Relaxed structures: MnNiS2O8

In MnNiS2O8, a fraction x of the Ni atoms was replaced by Pt. Every composition used one cell of 24 atoms with 2 of these sites, and the atoms and the lattice relaxed.

MnNiS2O8 (P-3m1), spin-polarized, relaxed in PBEsol:
{"group": "P-3m1", "cell": {"a": 5.067, "c": 6.147}, "sites": [["Mn", "1b", 0, 0, 0.5], ["Ni", "1a", 0, 0, 0], ["O", "2d", "1/3", "2/3", 0.465], ["O", "6i", 0.1713, 0.3426, 0.7789], ["S", "2d", "1/3", "2/3", 0.7017]]}

MnPtS2O8 (C2/m), spin-polarized, relaxed in PBEsol:
{"group": "C2/m", "cell": {"a": 8.88, "b": 5.13, "c": 6.583, "beta": 90.12}, "sites": [["Mn", "2c", 0, 0, 0.5], ["O", "4i", 0.1667, 0.5, 0.4614], ["O", "4i", 0.1722, 0, 0.2456], ["O", "8j", 0.0864, 0.2587, 0.7541], ["Pt", "2a", 0, 0, 0], ["S", "4i", 0.1668, 0.5, 0.6822]]}
